Relaxed structures: InAl2AsBi2

Films of InAl2AsBi2 with (010) faces were cut to different thicknesses. Each has the bulk's composition, and bare surfaces. Indices refer to the conventional cell of the ordered crystal (Cm). The in-plane lattice was held at the bulk's, and all atoms relaxed.

The (010) surface of InAl2AsBi2 (Cm), 4.5 Å film, relaxed in r2SCAN (VASP):
12
Lattice="13.2991 -0.0011 0 -0.0425 6.2595 0 0 0 15.2294" pbc="T T F"
Bi 4.471 4.519 6.043
Bi 8.892 4.31 6.091
As 13.144 4.515 6.522
Al 6.612 3.266 7.228
In 2.109 3.438 7.366
Al 11.158 3.422 7.397
Al 4.53 0.292 7.832
In 8.779 0.307 7.864
Al 13.283 0.135 8.001
As 6.516 1.386 8.707
Bi 2.264 1.18 9.139
Bi 11.142 1.389 9.187

The (010) surface of InAl2AsBi2 (Cm), 4.5 Å film, relaxed in PBE (VASP):
12
Lattice="13.4503 -0.0002 0 -0.0425 6.3302 0 0 0 15.2294" pbc="T T F"
Bi 4.538 4.568 6.02
Bi 8.991 4.358 6.089
As 13.284 4.569 6.478
Al 6.688 3.294 7.236
In 2.128 3.483 7.345
Al 11.289 3.465 7.403
Al 4.585 0.3 7.826
In 8.874 0.318 7.884
Al 13.434 0.129 7.993
As 6.58 1.404 8.752
Bi 2.287 1.193 9.14
Bi 11.284 1.403 9.209

The (010) surface of InAl2AsBi2 (Cm), 6.7 Å film, relaxed in r2SCAN (VASP):
18
Lattice="13.2991 -0.0011 0 -0.0425 6.2595 0 0 0 17.4588" pbc="T T F"
Bi 8.821 4.603 6.11
Bi 4.557 4.808 6.217
As 13.13 4.768 6.462
In 2.076 3.453 6.928
Al 6.648 3.231 7.044
Al 11.16 3.46 6.985
Bi 2.196 1.162 8.729
As 6.569 1.42 8.729
Bi 11.16 1.359 8.729
Al 13.202 5.767 8.729
In 8.668 5.991 8.729
Al 4.584 6.061 8.729
Al 6.648 3.231 10.414
In 2.076 3.453 10.53
Al 11.16 3.46 10.474
As 13.13 4.768 10.996
Bi 4.557 4.808 11.242
Bi 8.821 4.603 11.348

The (010) surface of InAl2AsBi2 (Cm), 6.7 Å film, relaxed in PBE (VASP):
18
Lattice="13.4503 -0.0002 0 -0.0425 6.3302 0 0 0 17.4588" pbc="T T F"
Bi 8.931 4.665 6.088
Bi 4.603 4.878 6.186
As 13.277 4.821 6.418
In 2.101 3.494 6.938
Al 11.288 3.52 7.035
Al 6.726 3.316 7.071
Bi 2.205 1.153 8.729
Bi 11.305 1.346 8.729
As 6.635 1.454 8.729
Al 13.351 5.743 8.729
In 8.745 6.035 8.729
Al 4.656 6.092 8.729
Al 6.726 3.316 10.388
Al 11.288 3.52 10.424
In 2.101 3.494 10.521
As 13.277 4.821 11.041
Bi 4.603 4.878 11.273
Bi 8.931 4.665 11.371

The (010) surface of InAl2AsBi2 (Cm), 8.9 Å film, relaxed in r2SCAN (VASP):
24
Lattice="13.2991 -0.0011 0 -0.0425 6.2595 0 0 0 19.6881" pbc="T T F"
Bi 8.829 4.575 6.099
Bi 4.561 4.786 6.161
As 13.122 4.802 6.508
In 2.077 3.536 7.045
Al 11.163 3.518 7.107
Al 6.646 3.322 7.194
Al 4.566 6.188 8.55
In 8.689 6.149 8.578
Al 13.203 5.883 8.7
Bi 2.184 1.243 8.761
As 6.551 1.477 8.818
Bi 11.184 1.458 8.862
Bi 4.513 4.589 10.827
Bi 8.813 4.372 10.927
As 13.179 4.606 10.87
Al 6.575 2.754 10.988
In 2.061 3.02 11.111
Al 11.236 3.058 11.138
Al 0.017 0.193 12.494
Al 4.535 0.389 12.581
In 8.747 0.406 12.643
As 6.494 1.673 13.18
Bi 11.232 1.656 13.527
Bi 2.201 1.446 13.589

The (010) surface of InAl2AsBi2 (Cm), 8.9 Å film, relaxed in PBE (VASP):
24
Lattice="13.4503 -0.0002 0 -0.0425 6.3302 0 0 0 19.6881" pbc="T T F"
Bi 8.928 4.623 6.068
Bi 4.62 4.837 6.122
As 13.261 4.866 6.456
In 2.094 3.581 7.016
Al 11.289 3.568 7.1
Al 6.723 3.376 7.198
Al 4.622 6.256 8.527
In 8.79 6.216 8.572
Bi 2.209 1.248 8.745
Al 13.353 5.939 8.681
As 6.625 1.491 8.817
Bi 11.319 1.475 8.865
Bi 4.572 4.64 10.823
Bi 8.912 4.413 10.943
As 13.328 4.656 10.871
Al 6.649 2.774 11.007
In 2.087 3.051 11.117
Al 11.368 3.091 11.161
Al 0.019 0.211 12.49
Al 4.585 0.403 12.588
In 8.84 0.415 12.672
As 6.557 1.701 13.232
Bi 2.224 1.458 13.62
Bi 11.367 1.672 13.566
